Relaxed structures: CoNi5

Films of CoNi5 with (110) faces were cut to different thicknesses. Each has the bulk's composition, and bare surfaces. Indices refer to the conventional cell of the ordered crystal (P4/mmm). On the cubic axes of the simpler crystal in which Co and Ni aren't told apart, (110) is of the type {100}. The in-plane lattice was held at the bulk's, and all atoms relaxed.

The (110) surface of CoNi5 (P4/mmm), 3.5 Å film, spin-polarized, relaxed in PBEsol:
12
Lattice="10.4336 0 0 0 3.4561 0 0 0 14.7263" pbc="T T F"
Ni 1.748 0 6.56
Ni 5.217 0 6.559
Ni 8.685 0 6.56
Co 0 1.728 6.595
Ni 3.488 1.728 6.552
Ni 6.945 1.728 6.552
Co 0 0 8.131
Ni 3.488 0 8.174
Ni 6.945 0 8.174
Ni 1.748 1.728 8.167
Ni 5.217 1.728 8.168
Ni 8.685 1.728 8.167

The (110) surface of CoNi5 (P4/mmm), 5.2 Å film, spin-polarized, relaxed in PBEsol:
18
Lattice="10.4336 0 0 0 3.4561 0 0 0 16.4527" pbc="T T F"
Ni 1.731 0 6.544
Ni 5.217 0 6.549
Ni 8.703 0 6.544
Co 0 1.728 6.531
Ni 3.478 1.728 6.545
Ni 6.955 1.728 6.545
Co 0 0 8.226
Ni 3.476 0 8.226
Ni 6.957 0 8.226
Ni 1.712 1.728 8.226
Ni 5.217 1.728 8.226
Ni 8.721 1.728 8.226
Ni 1.731 0 9.909
Ni 5.217 0 9.904
Ni 8.703 0 9.909
Co 0 1.728 9.922
Ni 3.478 1.728 9.908
Ni 6.955 1.728 9.908

The (110) surface of CoNi5 (P4/mmm), 6.9 Å film, spin-polarized, relaxed in PBEsol:
24
Lattice="10.4336 0 0 0 3.4561 0 0 0 18.179" pbc="T T F"
Ni 5.217 0 6.541
Ni 3.485 1.728 6.547
Ni 6.948 1.728 6.547
Ni 1.743 0 6.556
Ni 8.691 0 6.556
Co 0 1.728 6.565
Co 0 0 8.178
Ni 3.489 0 8.216
Ni 6.945 0 8.216
Ni 1.728 1.728 8.221
Ni 5.217 1.728 8.209
Ni 8.706 1.728 8.221
Ni 1.728 0 9.958
Ni 5.217 0 9.97
Ni 8.706 0 9.958
Co 0 1.728 10.001
Ni 3.489 1.728 9.963
Ni 6.945 1.728 9.963
Co 0 0 11.614
Ni 3.485 0 11.632
Ni 6.948 0 11.632
Ni 1.743 1.728 11.623
Ni 5.217 1.728 11.638
Ni 8.691 1.728 11.623
